Relaxed structures: Nb2Pd

In Nb2Pd, a fraction x of the Pd atoms was replaced by Ag. Every composition used one cell of 12 atoms with 4 of these sites, and the atoms and the lattice relaxed.

Nb2Pd (C2/m), relaxed in r2SCAN (our DFT code):
{"group": "C2/m", "cell": {"a": 4.293, "b": 3.595, "c": 6.867, "beta": 108.2}, "sites": [["Nb", "4i", 0.1631, 0.5, 0.3255], ["Pd", "2a", 0, 0, 0]]}

Nb2Pd (C2/m), relaxed in PBEsol (our DFT code):
{"group": "C2/m", "cell": {"a": 4.244, "b": 3.583, "c": 6.803, "beta": 108.13}, "sites": [["Nb", "4i", 0.1628, 0.5, 0.3247], ["Pd", "2a", 0, 0, 0]]}

Nb2Pd (C2/m), relaxed in N12 (VASP):
{"group": "C2/m", "cell": {"a": 4.277, "b": 3.544, "c": 6.886, "beta": 108.05}, "sites": [["Nb", "4i", 0.1626, 0.5, 0.3247], ["Pd", "2a", 0, 0, 0]]}

Nb2Pd (C2/m), relaxed in r2SCAN+SOC (our DFT code):
{"group": "C2/m", "cell": {"a": 4.293, "b": 3.596, "c": 6.866, "beta": 108.2}, "sites": [["Nb", "4i", 0.1631, 0.5, 0.3255], ["Pd", "2a", 0, 0, 0]]}

Nb2Pd (C2/m), relaxed in HSE06 (our DFT code):
{"group": "C2/m", "cell": {"a": 4.279, "b": 3.576, "c": 6.855, "beta": 108.18}, "sites": [["Nb", "4i", 0.1637, 0.5, 0.3267], ["Pd", "2a", 0, 0, 0]]}

Nb8AgPd3 (C2/m), relaxed in PBEsol (our DFT code):
{"group": "C2/m", "cell": {"a": 8.56, "b": 7.055, "c": 6.913, "beta": 108.03}, "sites": [["Ag", "2a", 0, 0, 0], ["Nb", "4i", 0.1685, 0.5, 0.6744], ["Nb", "4i", 0.1686, 0, 0.6736], ["Nb", "8j", 0.0824, 0.2534, 0.3299], ["Pd", "2b", 0, 0.5, 0], ["Pd", "4e", 0.25, 0.25, 0]]}

Nb8AgPd3 (C2/m), relaxed in r2SCAN+SOC (our DFT code):
{"group": "C2/m", "cell": {"a": 8.647, "b": 7.099, "c": 6.972, "beta": 108.04}, "sites": [["Ag", "2a", 0, 0, 0], ["Nb", "4i", 0.1684, 0.5, 0.6741], ["Nb", "4i", 0.1684, 0, 0.673], ["Nb", "8j", 0.0826, 0.2536, 0.3306], ["Pd", "2b", 0, 0.5, 0], ["Pd", "4e", 0.25, 0.25, 0]]}

Nb4AgPd (Cmmm), relaxed in PBEsol (our DFT code):
{"group": "Cmmm", "cell": {"a": 4.301, "b": 13.422, "c": 3.474}, "sites": [["Ag", "2a", 0, 0, 0], ["Nb", "4i", 0, 0.3363, 0], ["Nb", "4j", 0, 0.1679, 0.5], ["Pd", "2c", 0, 0.5, 0.5]]}

Nb4AgPd (Cmmm), relaxed in N12 (VASP):
{"group": "Cmmm", "cell": {"a": 4.313, "b": 13.609, "c": 3.457}, "sites": [["Ag", "2a", 0, 0, 0], ["Nb", "4i", 0, 0.3366, 0], ["Nb", "4j", 0, 0.1682, 0.5], ["Pd", "2c", 0, 0.5, 0.5]]}

Nb4AgPd (Cmmm), relaxed in r2SCAN+SOC (our DFT code):
{"group": "Cmmm", "cell": {"a": 4.341, "b": 13.547, "c": 3.499}, "sites": [["Ag", "2a", 0, 0, 0], ["Nb", "4i", 0, 0.3362, 0], ["Nb", "4j", 0, 0.1684, 0.5], ["Pd", "2c", 0, 0.5, 0.5]]}

Nb4AgPd (Cmmm), relaxed in HSE06 (our DFT code):
{"group": "Cmmm", "cell": {"a": 4.335, "b": 13.571, "c": 3.475}, "sites": [["Ag", "2a", 0, 0, 0], ["Nb", "4i", 0, 0.3355, 0], ["Nb", "4j", 0, 0.1694, 0.5], ["Pd", "2c", 0, 0.5, 0.5]]}

Nb8Ag3Pd (C2/m), relaxed in PBEsol (our DFT code):
{"group": "C2/m", "cell": {"a": 8.609, "b": 6.862, "c": 7.196, "beta": 107.42}, "sites": [["Ag", "2a", 0, 0, 0], ["Ag", "4e", 0.25, 0.25, 0], ["Nb", "4i", 0.1656, 0.5, 0.6642], ["Nb", "4i", 0.1664, 0, 0.6633], ["Nb", "8j", 0.0829, 0.2528, 0.3319], ["Pd", "2b", 0, 0.5, 0]]}

Nb8Ag3Pd (C2/m), relaxed in r2SCAN+SOC (our DFT code):
{"group": "C2/m", "cell": {"a": 8.675, "b": 6.944, "c": 7.253, "beta": 107.4}, "sites": [["Ag", "2a", 0, 0, 0], ["Ag", "4e", 0.25, 0.25, 0], ["Nb", "4i", 0.1653, 0.5, 0.6632], ["Nb", "4i", 0.1661, 0, 0.6622], ["Nb", "8j", 0.0832, 0.2529, 0.3328], ["Pd", "2b", 0, 0.5, 0]]}

Nb2Ag (C2/m), relaxed in r2SCAN (our DFT code):
{"group": "C2/m", "cell": {"a": 4.356, "b": 3.442, "c": 7.382, "beta": 107.16}, "sites": [["Ag", "2a", 0, 0, 0], ["Nb", "4i", 0.1692, 0.5, 0.3379]]}

Nb2Ag (C2/m), relaxed in PBEsol (our DFT code):
{"group": "C2/m", "cell": {"a": 4.318, "b": 3.397, "c": 7.32, "beta": 107.14}, "sites": [["Ag", "2a", 0, 0, 0], ["Nb", "4i", 0.168, 0.5, 0.3363]]}

Nb2Ag (C2/m), relaxed in N12 (VASP):
{"group": "C2/m", "cell": {"a": 4.306, "b": 3.378, "c": 7.458, "beta": 106.75}, "sites": [["Ag", "2a", 0, 0, 0], ["Nb", "4i", 0.1677, 0.5, 0.3351]]}

Nb2Ag (C2/m), relaxed in r2SCAN+SOC (our DFT code):
{"group": "C2/m", "cell": {"a": 4.355, "b": 3.443, "c": 7.38, "beta": 107.16}, "sites": [["Ag", "2a", 0, 0, 0], ["Nb", "4i", 0.1691, 0.5, 0.3378]]}

Nb2Ag (C2/m), relaxed in HSE06 (our DFT code):
{"group": "C2/m", "cell": {"a": 4.339, "b": 3.438, "c": 7.405, "beta": 107.01}, "sites": [["Ag", "2a", 0, 0, 0], ["Nb", "4i", 0.1705, 0.5, 0.3402]]}
